Relaxed structures: MgTiRh4Zn2

Shear strain was applied to MgTiRh4Zn2 between [100] and [001]. The strain is the decrease of the right angle between them, in hundredths of a radian. Indices refer to the conventional cell of the ordered crystal (P4/mmm). On the cubic axes of the simpler crystal in which Mg and Ti aren't told apart, [001] is of the type <100> and [100] is of the type <110>. Only the atoms relaxed in the strained cells.

MgTiRh4Zn2 (P4/mmm), relaxed in PBEsol (our DFT code):
{"group": "P4/mmm", "cell": {"a": 4.252, "c": 6.055}, "sites": [["Mg", "1a", 0, 0, 0], ["Rh", "4i", 0, 0.5, 0.2549], ["Ti", "1d", 0.5, 0.5, 0.5], ["Zn", "1b", 0, 0, 0.5], ["Zn", "1c", 0.5, 0.5, 0]]}

MgTiRh4Zn2 (P4/mmm), relaxed in LDA (VASP):
{"group": "P4/mmm", "cell": {"a": 4.219, "c": 6.006}, "sites": [["Mg", "1a", 0, 0, 0], ["Rh", "4i", 0, 0.5, 0.2544], ["Ti", "1d", 0.5, 0.5, 0.5], ["Zn", "1b", 0, 0, 0.5], ["Zn", "1c", 0.5, 0.5, 0]]}

MgTiRh4Zn2 (P4/mmm), +1.2% shear strain between [100] and [001], relaxed in r2SCAN (our DFT code):
{"group": "P2/m", "cell": {"a": 4.272, "b": 4.272, "c": 6.074, "beta": 90.69}, "sites": [["Mg", "1a", 0, 0, 0], ["Rh", "2m", 0.4998, 0, 0.7454], ["Rh", "2n", 0.0005, 0.5, 0.2546], ["Ti", "1h", 0.5, 0.5, 0.5], ["Zn", "1c", 0, 0, 0.5], ["Zn", "1e", 0.5, 0.5, 0]]}

MgTiRh4Zn2 (P4/mmm), +1.2% shear strain between [100] and [001], relaxed in PBEsol (our DFT code):
{"group": "P2/m", "cell": {"a": 4.252, "b": 4.252, "c": 6.055, "beta": 90.69}, "sites": [["Mg", "1a", 0, 0, 0], ["Rh", "2m", 0.4998, 0, 0.7451], ["Rh", "2n", 0.0005, 0.5, 0.2549], ["Ti", "1h", 0.5, 0.5, 0.5], ["Zn", "1c", 0, 0, 0.5], ["Zn", "1e", 0.5, 0.5, 0]]}

MgTiRh4Zn2 (P4/mmm), +2.4% shear strain between [100] and [001], relaxed in r2SCAN (our DFT code):
{"group": "P2/m", "cell": {"a": 4.272, "b": 4.272, "c": 6.074, "beta": 91.38}, "sites": [["Mg", "1a", 0, 0, 0], ["Rh", "2m", 0.4997, 0, 0.7454], ["Rh", "2n", 0.0009, 0.5, 0.2546], ["Ti", "1h", 0.5, 0.5, 0.5], ["Zn", "1c", 0, 0, 0.5], ["Zn", "1e", 0.5, 0.5, 0]]}

MgTiRh4Zn2 (P4/mmm), +2.4% shear strain between [100] and [001], relaxed in PBEsol (our DFT code):
{"group": "P2/m", "cell": {"a": 4.252, "b": 4.252, "c": 6.056, "beta": 91.38}, "sites": [["Mg", "1a", 0, 0, 0], ["Rh", "2m", 0.4996, 0, 0.7451], ["Rh", "2n", 0.0009, 0.5, 0.2549], ["Ti", "1h", 0.5, 0.5, 0.5], ["Zn", "1c", 0, 0, 0.5], ["Zn", "1e", 0.5, 0.5, 0]]}

MgTiRh4Zn2 (P4/mmm), +3.6% shear strain between [100] and [001], relaxed in r2SCAN (our DFT code):
{"group": "P2/m", "cell": {"a": 4.273, "b": 4.272, "c": 6.075, "beta": 92.06}, "sites": [["Mg", "1a", 0, 0, 0], ["Rh", "2m", 0.4995, 0, 0.7454], ["Rh", "2n", 0.0014, 0.5, 0.2547], ["Ti", "1h", 0.5, 0.5, 0.5], ["Zn", "1c", 0, 0, 0.5], ["Zn", "1e", 0.5, 0.5, 0]]}

MgTiRh4Zn2 (P4/mmm), +3.6% shear strain between [100] and [001], relaxed in PBEsol (our DFT code):
{"group": "P2/m", "cell": {"a": 4.252, "b": 4.252, "c": 6.056, "beta": 92.06}, "sites": [["Mg", "1a", 0, 0, 0], ["Rh", "2m", 0.4995, 0, 0.7452], ["Rh", "2n", 0.0014, 0.5, 0.255], ["Ti", "1h", 0.5, 0.5, 0.5], ["Zn", "1c", 0, 0, 0.5], ["Zn", "1e", 0.5, 0.5, 0]]}

MgTiRh4Zn2 (P4/mmm), +3.6% shear strain between [100] and [001], relaxed in LDA (VASP):
{"group": "P2/m", "cell": {"a": 4.22, "b": 4.219, "c": 6.007, "beta": 92.06}, "sites": [["Mg", "1a", 0, 0, 0], ["Rh", "2m", 0.4995, 0, 0.7456], ["Rh", "2n", 0.0014, 0.5, 0.2545], ["Ti", "1h", 0.5, 0.5, 0.5], ["Zn", "1c", 0, 0, 0.5], ["Zn", "1e", 0.5, 0.5, 0]]}
